Relaxed structures: Na2S

In Na2S, every Na atom was replaced by Li, K or Ag. Each began in the structure of Na2S, and the atoms and the lattice relaxed within its symmetry.

Li2S (Fm-3m), relaxed in LDA (VASP):
{"group": "Fm-3m", "cell": {"a": 5.572}, "sites": [["Li", "8c", 0.25, 0.25, 0.25], ["S", "4a", 0, 0, 0]]}

Ag2S (Fm-3m), unstable to distortion according to a learned potential, relaxed in LDA (VASP):
{"group": "Fm-3m", "cell": {"a": 6.019}, "sites": [["Ag", "8c", 0.25, 0.25, 0.25], ["S", "4a", 0, 0, 0]]}

Ag2S (Fm-3m), held on the lattice of Na2S, relaxed in LDA (VASP):
{"group": "Fm-3m", "cell": {"a": 6.391}, "sites": [["Ag", "8c", 0.25, 0.25, 0.25], ["S", "4a", 0, 0, 0]]}
